Relaxed structures: ZrO2

Films of ZrO2 with (010) faces were cut to different thicknesses. Each has the bulk's composition, and bare surfaces. The in-plane lattice was held at the bulk's, and all atoms relaxed.

The (010) surface of ZrO2 (P21/c), 5.2 Å film, relaxed in r2SCAN (VASP):
12
Lattice="5.3322 0.0112 0 -0.8513 5.0851 0 0 0 17.7613" pbc="T T F"
O 1.67 0.586 6.812
Zr 3.433 1.418 6.802
O 4.857 2.741 7.527
O 2.372 2.801 7.717
O 4.314 0.289 8.1
Zr 0.834 1.502 8.514
Zr 3.647 3.594 9.248
O 0.167 4.807 9.662
O 2.109 2.296 10.045
O -0.377 2.356 10.235
O 2.811 4.51 10.949
Zr 1.048 3.678 10.959

The (010) surface of ZrO2 (P21/c), 7.8 Å film, relaxed in r2SCAN (VASP):
18
Lattice="5.3322 0.0112 0 -0.8513 5.0851 0 0 0 20.3675" pbc="T T F"
O 1.723 0.581 6.823
Zr 3.459 1.466 6.767
O -0.443 2.714 7.534
O 2.37 2.782 7.763
O 4.392 0.26 7.947
Zr 0.875 1.439 8.546
Zr 3.667 3.649 9.173
O 0.13 4.734 9.648
O 2.214 2.247 10.174
O 4.881 2.253 10.193
O 2.796 4.74 10.72
Zr 1.001 3.643 11.194
Zr 3.541 1.444 11.822
O 1.726 0.255 12.421
O -0.296 2.776 12.605
O 2.223 2.72 12.833
O 4.389 0.587 13.545
Zr 0.793 1.46 13.601

The (010) surface of ZrO2 (P21/c), 10.4 Å film, relaxed in r2SCAN (VASP):
24
Lattice="5.3322 0.0112 0 -0.8513 5.0851 0 0 0 22.9737" pbc="T T F"
O 1.714 0.554 6.844
Zr 3.441 1.447 6.758
O 4.87 2.706 7.546
O 2.347 2.773 7.733
O 4.38 0.25 7.936
Zr 0.863 1.434 8.556
Zr 3.635 3.633 9.151
O 0.086 4.728 9.653
O 2.175 2.267 10.159
O 4.859 2.265 10.233
O 2.738 4.74 10.64
Zr 0.949 3.69 11.237
Zr 3.532 1.407 11.737
O 1.743 0.356 12.334
O -0.378 2.831 12.741
O 2.306 2.829 12.815
O 4.394 0.369 13.321
Zr 0.845 1.463 13.823
Zr 3.618 3.663 14.417
O 0.1 4.846 15.038
O 2.133 2.323 15.241
O -0.39 2.391 15.428
O 2.767 4.543 16.13
Zr 1.04 3.649 16.215
